Relaxed structures: InGa6P3As4

In InGa6P3As4, one Ga atom in 18 (site 1 of 6) was replaced by Al or Sn. All runs used one cell of 42 atoms, in which the atoms and the lattice relaxed.

InGa6P3As4 (Cm), relaxed in r2SCAN:
{"group": "Cm", "cell": {"a": 6.905, "b": 3.986, "c": 22.935, "beta": 95.76}, "sites": [["As", "2a", 0.0367, 0.5, 0.6102], ["As", "2a", 0.2513, 0, 0.7538], ["As", "2a", 0.3223, 0.5, 0.4666], ["As", "2a", 0.3899, 0, 0.1698], ["Ga", "2a", 0.0726, 0.5, 0.7176], ["Ga", "2a", 0.1435, 0, 0.4303], ["Ga", "2a", 0.2111, 0.5, 0.1333], ["Ga", "2a", 0.2871, 0, 0.8613], ["Ga", "2a", 0.3579, 0.5, 0.574], ["Ga", "2a", 0.4991, 0.5, 0.9973], ["In", "2a", 0.4284, 0, 0.2851], ["P", "2a", 0.1091, 0, 0.3274], ["P", "2a", 0.1766, 0.5, 0.0298], ["P", "2a", 0.4645, 0.5, 0.8936]]}

InGa6P3As4 (Cm), relaxed in PBEsol:
{"group": "Cm", "cell": {"a": 6.889, "b": 3.977, "c": 22.882, "beta": 95.77}, "sites": [["As", "2a", 0.1101, 0.5, 0.8302], ["As", "2a", 0.1778, 0, 0.5335], ["As", "2a", 0.2486, 0.5, 0.246], ["As", "2a", 0.4633, 0, 0.3897], ["Ga", "2a", 0.0009, 0, 0.0025], ["Ga", "2a", 0.1421, 0, 0.4261], ["Ga", "2a", 0.2128, 0.5, 0.1384], ["Ga", "2a", 0.289, 0, 0.8668], ["Ga", "2a", 0.3566, 0.5, 0.5699], ["Ga", "2a", 0.4274, 0, 0.2823], ["In", "2a", 0.0717, 0.5, 0.715], ["P", "2a", 0.0354, 0, 0.1063], ["P", "2a", 0.3234, 0, 0.9703], ["P", "2a", 0.391, 0.5, 0.6729]]}

InGa6P3As4 (Cm), relaxed in r2SCAN+rVV10:
{"group": "Cm", "cell": {"a": 6.881, "b": 3.972, "c": 22.86, "beta": 95.76}, "sites": [["As", "2a", 0.1101, 0.5, 0.8302], ["As", "2a", 0.1777, 0, 0.5333], ["As", "2a", 0.2486, 0.5, 0.2462], ["As", "2a", 0.4633, 0, 0.3897], ["Ga", "2a", 0.0009, 0, 0.0027], ["Ga", "2a", 0.1421, 0, 0.426], ["Ga", "2a", 0.2129, 0.5, 0.1387], ["Ga", "2a", 0.2889, 0, 0.8667], ["Ga", "2a", 0.3565, 0.5, 0.5696], ["Ga", "2a", 0.4274, 0, 0.2824], ["In", "2a", 0.0717, 0.5, 0.715], ["P", "2a", 0.0355, 0, 0.1065], ["P", "2a", 0.3234, 0, 0.9703], ["P", "2a", 0.3909, 0.5, 0.6726]]}

InGa6P3As4 (started in Cm), relaxed in HSE06:
{"group": "R3m", "cell": {"a": 3.996, "c": 68.592}, "sites": [["As", "3a", 0, 0, 0.1779], ["As", "3a", 0, 0, 0.4633], ["As", "3a", 0, 0, 0.61], ["As", "3a", 0, 0, 0.7487], ["Ga", "3a", 0, 0, 0.0008], ["Ga", "3a", 0, 0, 0.1421], ["Ga", "3a", 0, 0, 0.2888], ["Ga", "3a", 0, 0, 0.4275], ["Ga", "3a", 0, 0, 0.7129], ["Ga", "3a", 0, 0, 0.8567], ["In", "3a", 0, 0, 0.5716], ["P", "3a", 0, 0, 0.0354], ["P", "3a", 0, 0, 0.3234], ["P", "3a", 0, 0, 0.891]]}

Al substituting for Ga (site 1 of 6) in InGa6P3As4 (Cm), 1 in 18, relaxed in r2SCAN:
42
Lattice="0 6.9062 0.0001 5.981 3.4531 0.0002 -1.9942 -1.1514 -22.8213" pbc="T T T"
P 0.001 0.001 -22.144
P 1.992 3.454 -22.144
P 3.987 6.904 -22.144
Ga 0.002 0.001 -19.779
Ga 1.991 3.454 -19.779
Ga 3.987 6.903 -19.779
As 1.994 1.151 -18.945
As -0.001 4.605 -18.945
As 3.987 4.603 -18.945
In 1.993 1.151 -16.313
In 0 4.604 -16.313
In 3.987 4.604 -16.313
P 0 2.302 -15.35
P 3.987 2.302 -15.349
P 1.993 5.755 -15.35
Ga 0 2.302 -13
Ga 3.987 2.302 -12.999
Ga 1.993 5.755 -12.999
As 0 0 -12.172
As 1.993 3.453 -12.172
As 3.987 6.906 -12.172
Ga 0 0 -9.723
Ga 1.994 3.453 -9.722
Ga 3.987 6.906 -9.722
As 1.993 1.151 -8.895
As 0 4.604 -8.895
As 3.987 4.604 -8.895
Ga 1.993 1.151 -6.446
Ga 0 4.604 -6.446
Ga 3.987 4.604 -6.445
As 0 2.303 -5.62
As 3.986 2.302 -5.62
As 1.994 5.755 -5.62
Ga 0 2.302 -3.167
Ga 3.987 2.302 -3.167
Ga 1.994 5.755 -3.167
P 0 0 -2.428
P 1.994 3.453 -2.429
P 3.987 6.906 -2.429
Al 0 0 -0.059
Ga 1.994 3.453 -0.061
Ga 3.987 6.906 -0.061

Al substituting for Ga (site 1 of 6) in InGa6P3As4 (Cm), 1 in 18, relaxed in PBEsol:
42
Lattice="0 6.8918 0.0001 5.9685 3.4459 0.0003 -1.9902 -1.1491 -22.768" pbc="T T T"
P 0.004 0.002 -22.093
P 1.985 3.448 -22.093
P 3.978 6.886 -22.092
Ga 0.002 0.001 -19.733
Ga 1.987 3.447 -19.733
Ga 3.979 6.889 -19.733
As 1.99 1.149 -18.9
As -0.002 4.595 -18.9
As 3.979 4.593 -18.9
In 1.989 1.148 -16.278
In -0.001 4.594 -16.278
In 3.978 4.594 -16.278
P -0.001 2.297 -15.321
P 3.978 2.297 -15.32
P 1.989 5.743 -15.321
Ga 0 2.297 -12.975
Ga 3.978 2.297 -12.975
Ga 1.989 5.743 -12.975
As 0 0 -12.148
As 1.989 3.446 -12.147
As 3.979 6.891 -12.147
Ga 0 0 -9.702
Ga 1.989 3.446 -9.702
Ga 3.979 6.892 -9.702
As 1.989 1.149 -8.874
As 0 4.595 -8.874
As 3.979 4.594 -8.874
Ga 1.989 1.148 -6.428
Ga -0.001 4.595 -6.428
Ga 3.979 4.594 -6.428
As -0.001 2.298 -5.602
As 3.978 2.296 -5.602
As 1.99 5.742 -5.602
Ga 0 2.297 -3.153
Ga 3.979 2.297 -3.152
Ga 1.99 5.743 -3.152
P 0 0 -2.421
P 1.989 3.446 -2.42
P 3.979 6.892 -2.42
Al 0 0 -0.054
Ga 1.99 3.446 -0.058
Ga 3.979 6.892 -0.058

Al substituting for Ga (site 1 of 6) in InGa6P3As4 (Cm), 1 in 18, relaxed in r2SCAN+rVV10:
42
Lattice="0 6.8826 0.0001 5.9606 3.4413 0.0002 -1.9874 -1.1474 -22.7473" pbc="T T T"
P 0.002 0.001 -22.073
P 1.984 3.443 -22.073
P 3.973 6.879 -22.072
Ga 0.002 0.001 -19.715
Ga 1.984 3.443 -19.714
Ga 3.973 6.88 -19.714
As 1.988 1.148 -18.884
As -0.001 4.589 -18.884
As 3.973 4.587 -18.883
In 1.987 1.147 -16.262
In -0.001 4.588 -16.262
In 3.973 4.588 -16.262
P 0 2.294 -15.299
P 3.973 2.294 -15.298
P 1.986 5.735 -15.299
Ga 0 2.294 -12.956
Ga 3.973 2.294 -12.955
Ga 1.986 5.735 -12.956
As 0 0 -12.131
As 1.986 3.441 -12.131
As 3.973 6.882 -12.131
Ga 0 0 -9.691
Ga 1.987 3.441 -9.69
Ga 3.974 6.883 -9.69
As 1.987 1.147 -8.866
As 0 4.589 -8.866
As 3.974 4.588 -8.866
Ga 1.986 1.147 -6.425
Ga 0 4.589 -6.425
Ga 3.974 4.588 -6.425
As 0 2.295 -5.602
As 3.973 2.294 -5.602
As 1.987 5.735 -5.602
Ga 0 2.295 -3.158
Ga 3.973 2.294 -3.158
Ga 1.987 5.735 -3.158
P 0 0 -2.423
P 1.987 3.441 -2.423
P 3.974 6.883 -2.422
Al 0 0 -0.059
Ga 1.987 3.441 -0.061
Ga 3.974 6.883 -0.061

Al substituting for Ga (site 1 of 6) in InGa6P3As4 (Cm), 1 in 18, relaxed in HSE06:
42
Lattice="0.0001 6.9215 0 5.9943 3.4608 0.0001 -1.9984 -1.1538 -22.8623" pbc="T T T"
P -0.002 -0.001 -22.181
P 1.999 3.46 -22.181
P 3.996 6.923 -22.181
Ga 0.001 0.001 -19.81
Ga 1.997 3.461 -19.81
Ga 3.996 6.92 -19.81
As 1.998 1.154 -18.974
As -0.001 4.614 -18.974
As 3.996 4.614 -18.974
In 1.998 1.154 -16.341
In 0 4.614 -16.341
In 3.996 4.614 -16.341
P 0 2.307 -15.389
P 3.996 2.307 -15.389
P 1.998 5.768 -15.389
Ga 0 2.307 -13.03
Ga 3.996 2.307 -13.03
Ga 1.998 5.768 -13.03
As 0 0 -12.2
As 1.998 3.461 -12.2
As 3.996 6.921 -12.2
Ga 0 0 -9.744
Ga 1.998 3.461 -9.743
Ga 3.996 6.921 -9.743
As 1.998 1.153 -8.914
As 0 4.614 -8.914
As 3.996 4.614 -8.914
Ga 1.998 1.154 -6.456
Ga 0 4.614 -6.456
Ga 3.996 4.614 -6.456
As 0 2.307 -5.628
As 3.996 2.307 -5.628
As 1.998 5.768 -5.628
Ga 0 2.307 -3.168
Ga 3.996 2.307 -3.168
Ga 1.998 5.768 -3.168
P 0 0 -2.426
P 1.998 3.461 -2.43
P 3.996 6.921 -2.43
Al 0 0 -0.055
Ga 1.998 3.461 -0.057
Ga 3.996 6.922 -0.057

Sn substituting for Ga (site 1 of 6) in InGa6P3As4 (Cm), 1 in 18, relaxed in r2SCAN:
42
Lattice="-0.0005 6.9653 0.0006 6.0314 3.4822 0.0011 -2.0136 -1.1626 -22.8094" pbc="T T T"
Sn 4.017 2.319 -22.778
P 0.161 0.093 -22.1
P 1.842 3.578 -22.096
P 4.019 6.771 -22.095
Ga 0.024 0.014 -19.73
Ga 1.978 3.497 -19.728
Ga 4.017 6.93 -19.727
As 2.027 1.17 -18.925
As 4.018 4.618 -18.924
As -0.023 4.653 -18.924
In 2.015 1.164 -16.281
In -0.01 4.647 -16.28
In 4.019 4.634 -16.279
P -0.002 2.321 -15.347
P 4.018 2.32 -15.325
P 2.008 5.803 -15.347
Ga -0.002 2.321 -12.988
Ga 4.019 2.32 -12.972
Ga 2.009 5.803 -12.988
As 0.001 0 -12.172
As 2.007 3.483 -12.17
As 4.019 6.962 -12.169
Ga 0 0 -9.718
Ga 2.007 3.482 -9.715
Ga 4.019 6.963 -9.715
As 2.009 1.16 -8.903
As -0.003 4.644 -8.903
As 4.02 4.641 -8.902
Ga 2.008 1.16 -6.45
Ga -0.001 4.644 -6.451
Ga 4.021 4.642 -6.45
As -0.001 2.323 -5.642
As 4.018 2.32 -5.641
As 2.011 5.803 -5.641
Ga 0 2.342 -3.189
Ga 4.003 2.311 -3.188
Ga 2.028 5.794 -3.188
P 0 0 -2.523
P 2.011 3.483 -2.455
P 4.021 6.965 -2.455
Ga 2.011 3.484 -0.097
Ga 4.022 6.965 -0.096

Sn substituting for Ga (site 1 of 6) in InGa6P3As4 (Cm), 1 in 18, relaxed in PBEsol:
42
Lattice="0.0074 6.9412 0.002 6.0224 3.477 0.004 -2.0189 -1.1656 -22.7762" pbc="T T T"
P 0.112 0.065 -22.058
P 1.869 3.539 -22.056
P 4.006 6.79 -22.054
Ga 0.009 0.005 -19.685
Ga 1.984 3.478 -19.684
Ga 4.012 6.921 -19.682
As 2.009 1.16 -18.889
As -0.019 4.628 -18.889
As 4.006 4.61 -18.887
In 2.006 1.158 -16.252
In -0.006 4.627 -16.252
In 4.011 4.622 -16.25
P -0.007 2.309 -15.325
P 4.006 2.313 -15.308
P 2.003 5.781 -15.323
Ga -0.002 2.312 -12.969
Ga 4.01 2.315 -12.956
Ga 2.008 5.784 -12.967
As -0.005 -0.003 -12.156
As 2.002 3.47 -12.152
As 4.013 6.94 -12.149
Ga -0.002 -0.001 -9.705
Ga 2.005 3.471 -9.7
Ga 4.016 6.942 -9.698
As 2.001 1.156 -8.887
As -0.001 4.626 -8.887
As 4.013 4.627 -8.885
Ga 2.004 1.157 -6.438
Ga 0.002 4.627 -6.438
Ga 4.016 4.629 -6.436
As -0.002 2.314 -5.629
As 4.007 2.314 -5.627
As 2.01 5.782 -5.627
Ga 0.005 2.345 -3.182
Ga 3.992 2.305 -3.179
Ga 2.041 5.773 -3.18
P -0.001 -0.001 -2.551
P 2.009 3.472 -2.449
P 4.019 6.945 -2.447
Ga 2.01 3.472 -0.097
Ga 4.019 6.946 -0.095
Sn -0.002 -0.001 -0.026

Sn substituting for Ga (site 1 of 6) in InGa6P3As4 (Cm), 1 in 18, relaxed in r2SCAN+rVV10:
42
Lattice="0.0004 6.9374 0.0001 6.0085 3.469 0.0003 -2.0035 -1.1567 -22.7188" pbc="T T T"
Sn 4.005 2.312 -22.656
P 0.173 0.1 -22.02
P 1.826 3.572 -22.013
P 4.007 6.733 -22.013
Ga 0.029 0.017 -19.662
Ga 1.971 3.486 -19.657
Ga 4.005 6.902 -19.657
As 2.023 1.168 -18.856
As -0.023 4.638 -18.854
As 4.005 4.599 -18.854
In 2.01 1.161 -16.225
In -0.008 4.63 -16.224
In 4.006 4.615 -16.224
P 0 2.312 -15.291
P 4.005 2.312 -15.265
P 2.003 5.781 -15.29
Ga 0 2.312 -12.94
Ga 4.005 2.312 -12.921
Ga 2.003 5.781 -12.94
As 0.002 0.001 -12.124
As 2 3.47 -12.123
As 4.005 6.934 -12.123
Ga 0.001 0.001 -9.679
Ga 2.001 3.47 -9.678
Ga 4.006 6.935 -9.678
As 2.003 1.157 -8.867
As -0.001 4.625 -8.867
As 4.006 4.624 -8.867
Ga 2.002 1.156 -6.424
Ga 0 4.626 -6.424
Ga 4.006 4.624 -6.424
As 0 2.313 -5.614
As 4.005 2.312 -5.613
As 2.003 5.781 -5.614
Ga 0 2.328 -3.167
Ga 3.992 2.305 -3.167
Ga 2.017 5.774 -3.167
P 0 0 -2.492
P 2.003 3.469 -2.447
P 4.007 6.937 -2.447
Ga 2.004 3.472 -0.099
Ga 4.009 6.937 -0.099

Sn substituting for Ga (site 1 of 6) in InGa6P3As4 (Cm), 1 in 18, relaxed in HSE06:
42
Lattice="-0.0005 6.9794 0.0001 6.0436 3.4893 0.0001 -2.0149 -1.1633 -22.8406" pbc="T T T"
Sn 4.028 2.326 -22.809
P 0.153 0.088 -22.13
P 1.86 3.579 -22.13
P 4.029 6.801 -22.13
Ga 0.025 0.015 -19.757
Ga 1.989 3.504 -19.757
Ga 4.029 6.949 -19.757
As 2.032 1.173 -18.947
As 4.029 4.632 -18.947
As -0.018 4.663 -18.947
In 2.021 1.167 -16.304
In 4.029 4.645 -16.303
In -0.007 4.657 -16.303
P 0 2.326 -15.381
P 4.029 2.326 -15.362
P 2.014 5.816 -15.381
Ga 0 2.326 -13.015
Ga 4.029 2.326 -13
Ga 2.014 5.816 -13.014
As 0.002 0.001 -12.196
As 2.012 3.491 -12.194
As 4.029 6.977 -12.194
Ga 0.001 0.001 -9.734
Ga 2.013 3.49 -9.732
Ga 4.029 6.978 -9.732
As 2.015 1.163 -8.917
As -0.001 4.654 -8.917
As 4.029 4.651 -8.917
Ga 2.014 1.163 -6.456
Ga -0.001 4.654 -6.456
Ga 4.03 4.652 -6.456
As 0 2.328 -5.644
As 4.028 2.325 -5.643
As 2.015 5.815 -5.644
Ga 0 2.347 -3.181
Ga 4.012 2.316 -3.18
Ga 2.032 5.806 -3.18
P 0 0 -2.514
P 2.014 3.489 -2.456
P 4.029 6.979 -2.456
Ga 2.014 3.489 -0.093
Ga 4.028 6.98 -0.093
